Relaxed structures: TiMoS4

Biaxial strain was applied to TiMoS4 in the (0001) plane. Positive strain is tensile. The atoms and the rest of the lattice relaxed, so that the only stress is the imposed one.

TiMoS4 (P-6m2), -1% biaxial strain in the (0001) plane, relaxed in r2SCAN+D3(BJ) (VASP):
{"group": "P-6m2", "cell": {"a": 3.211, "c": 12.183}, "sites": [["Mo", "1c", "1/3", "2/3", 0], ["S", "2g", 0, 0, 0.1263], ["S", "2h", "1/3", "2/3", 0.375], ["Ti", "1b", 0, 0, 0.5]]}

TiMoS4 (P-6m2), -1% biaxial strain in the (0001) plane, relaxed in rev-vdW-DF2 (VASP):
{"group": "P-6m2", "cell": {"a": 3.206, "c": 12.157}, "sites": [["Mo", "1c", "1/3", "2/3", 0], ["S", "2g", 0, 0, 0.1278], ["S", "2h", "1/3", "2/3", 0.3736], ["Ti", "1b", 0, 0, 0.5]]}

TiMoS4 (P-6m2), +1% biaxial strain in the (0001) plane, relaxed in r2SCAN+D3(BJ) (VASP):
{"group": "P-6m2", "cell": {"a": 3.276, "c": 12.093}, "sites": [["Mo", "1c", "1/3", "2/3", 0], ["S", "2g", 0, 0, 0.1256], ["S", "2h", "1/3", "2/3", 0.3754], ["Ti", "1b", 0, 0, 0.5]]}

TiMoS4 (P-6m2), +1% biaxial strain in the (0001) plane, relaxed in rev-vdW-DF2 (VASP):
{"group": "P-6m2", "cell": {"a": 3.271, "c": 12.059}, "sites": [["Mo", "1c", "1/3", "2/3", 0], ["S", "2g", 0, 0, 0.1271], ["S", "2h", "1/3", "2/3", 0.374], ["Ti", "1b", 0, 0, 0.5]]}

TiMoS4 (P-6m2), +2% biaxial strain in the (0001) plane, relaxed in r2SCAN+D3(BJ) (VASP):
{"group": "P-6m2", "cell": {"a": 3.308, "c": 12.047}, "sites": [["Mo", "1c", "1/3", "2/3", 0], ["S", "2g", 0, 0, 0.1253], ["S", "2h", "1/3", "2/3", 0.3756], ["Ti", "1b", 0, 0, 0.5]]}

TiMoS4 (P-6m2), +2% biaxial strain in the (0001) plane, relaxed in rev-vdW-DF2 (VASP):
{"group": "P-6m2", "cell": {"a": 3.304, "c": 12.013}, "sites": [["Mo", "1c", "1/3", "2/3", 0], ["S", "2g", 0, 0, 0.1268], ["S", "2h", "1/3", "2/3", 0.3742], ["Ti", "1b", 0, 0, 0.5]]}

TiMoS4 (P-6m2), +2% biaxial strain in the (0001) plane, relaxed in LDA (GPAW):
{"group": "P-6m2", "cell": {"a": 3.248, "c": 11.627}, "sites": [["Mo", "1c", "1/3", "2/3", 0], ["S", "2g", 0, 0, 0.1296], ["S", "2h", "1/3", "2/3", 0.3714], ["Ti", "1b", 0, 0, 0.5]]}

TiMoS4 (P-6m2), +2% biaxial strain in the (0001) plane, other dimensions held, relaxed in r2SCAN+D3(BJ) (VASP):
{"group": "P-6m2", "cell": {"a": 3.308, "c": 12.138}, "sites": [["Mo", "1c", "1/3", "2/3", 0], ["S", "2g", 0, 0, 0.1244], ["S", "2h", "1/3", "2/3", 0.3764], ["Ti", "1b", 0, 0, 0.5]]}

TiMoS4 (P-6m2), +2% biaxial strain in the (0001) plane, other dimensions held, relaxed in rev-vdW-DF2 (VASP):
{"group": "P-6m2", "cell": {"a": 3.304, "c": 12.106}, "sites": [["Mo", "1c", "1/3", "2/3", 0], ["S", "2g", 0, 0, 0.1259], ["S", "2h", "1/3", "2/3", 0.3751], ["Ti", "1b", 0, 0, 0.5]]}
